Relaxed structures: Ba6GaBiO2

In Ba6GaBiO2, a fraction x of the Ba atoms was replaced by Sr. Every composition used one cell of 10 atoms with 6 of these sites, and the atoms and the lattice relaxed.

Ba6GaBiO2 (P4/mmm), unstable to distortion according to a learned potential, relaxed in PBE:
{"group": "P4/mmm", "cell": {"a": 5.474, "c": 10.941}, "sites": [["Ba", "1c", 0.5, 0.5, 0], ["Ba", "1d", 0.5, 0.5, 0.5], ["Ba", "4i", 0, 0.5, 0.2398], ["Bi", "1b", 0, 0, 0.5], ["Ga", "1a", 0, 0, 0], ["O", "2h", 0.5, 0.5, 0.2526]]}

Ba6GaBiO2 (P4/mmm), unstable to distortion according to a learned potential, relaxed in r2SCAN+rVV10:
{"group": "P4/mmm", "cell": {"a": 5.412, "c": 10.832}, "sites": [["Ba", "1c", 0.5, 0.5, 0], ["Ba", "1d", 0.5, 0.5, 0.5], ["Ba", "4i", 0, 0.5, 0.2385], ["Bi", "1b", 0, 0, 0.5], ["Ga", "1a", 0, 0, 0], ["O", "2h", 0.5, 0.5, 0.2531]]}

Ba5SrGaBiO2 (Pmm2), unstable to distortion according to a learned potential, relaxed in PBE:
{"group": "Pmm2", "cell": {"a": 5.348, "b": 5.468, "c": 10.934}, "sites": [["Ba", "1b", 0, 0.5, 0.769], ["Ba", "1c", 0.5, 0, 0.2356], ["Ba", "1c", 0.5, 0, 0.756], ["Ba", "1d", 0.5, 0.5, 0.0039], ["Ba", "1d", 0.5, 0.5, 0.4982], ["Bi", "1a", 0, 0, 0.4929], ["Ga", "1a", 0, 0, 0.0021], ["O", "1d", 0.5, 0.5, 0.2526], ["O", "1d", 0.5, 0.5, 0.7465], ["Sr", "1b", 0, 0.5, 0.2432]]}

Ba5SrGaBiO2 (Pmm2), unstable to distortion according to a learned potential, relaxed in r2SCAN+rVV10:
{"group": "Pmm2", "cell": {"a": 5.295, "b": 5.397, "c": 10.813}, "sites": [["Ba", "1b", 0, 0.5, 0.775], ["Ba", "1c", 0.5, 0, 0.2321], ["Ba", "1c", 0.5, 0, 0.7536], ["Ba", "1d", 0.5, 0.5, 0.0034], ["Ba", "1d", 0.5, 0.5, 0.4986], ["Bi", "1a", 0, 0, 0.492], ["Ga", "1a", 0, 0, 0.0019], ["O", "1d", 0.5, 0.5, 0.2532], ["O", "1d", 0.5, 0.5, 0.7463], ["Sr", "1b", 0, 0.5, 0.2439]]}

Ba3Sr3GaBiO2 (P-4m2), relaxed in r2SCAN+rVV10:
{"group": "P-4m2", "cell": {"a": 5.25, "c": 10.533}, "sites": [["Ba", "1b", 0.5, 0.5, 0], ["Ba", "2g", 0, 0.5, 0.7738], ["Bi", "1d", 0, 0, 0.5], ["Ga", "1a", 0, 0, 0], ["O", "2f", 0.5, 0.5, 0.2653], ["Sr", "1c", 0.5, 0.5, 0.5], ["Sr", "2g", 0, 0.5, 0.2518]]}

BaSr5GaBiO2 (P4/mmm), relaxed in PBE:
{"group": "P4/mmm", "cell": {"a": 5.188, "c": 10.599}, "sites": [["Ba", "1c", 0.5, 0.5, 0], ["Bi", "1b", 0, 0, 0.5], ["Ga", "1a", 0, 0, 0], ["O", "2h", 0.5, 0.5, 0.2624], ["Sr", "1d", 0.5, 0.5, 0.5], ["Sr", "4i", 0, 0.5, 0.2417]]}

BaSr5GaBiO2 (P4/mmm), relaxed in r2SCAN+rVV10:
{"group": "P4/mmm", "cell": {"a": 5.127, "c": 10.436}, "sites": [["Ba", "1c", 0.5, 0.5, 0], ["Bi", "1b", 0, 0, 0.5], ["Ga", "1a", 0, 0, 0], ["O", "2h", 0.5, 0.5, 0.2624], ["Sr", "1d", 0.5, 0.5, 0.5], ["Sr", "4i", 0, 0.5, 0.2391]]}

Sr6GaBiO2 (P4/mmm), relaxed in PBE:
{"group": "P4/mmm", "cell": {"a": 5.167, "c": 10.342}, "sites": [["Bi", "1b", 0, 0, 0.5], ["Ga", "1a", 0, 0, 0], ["O", "2h", 0.5, 0.5, 0.2533], ["Sr", "1c", 0.5, 0.5, 0], ["Sr", "1d", 0.5, 0.5, 0.5], ["Sr", "4i", 0, 0.5, 0.2362]]}

Sr6GaBiO2 (P4/mmm), relaxed in r2SCAN+rVV10:
{"group": "P4/mmm", "cell": {"a": 5.102, "c": 10.224}, "sites": [["Bi", "1b", 0, 0, 0.5], ["Ga", "1a", 0, 0, 0], ["O", "2h", 0.5, 0.5, 0.2539], ["Sr", "1c", 0.5, 0.5, 0], ["Sr", "1d", 0.5, 0.5, 0.5], ["Sr", "4i", 0, 0.5, 0.235]]}
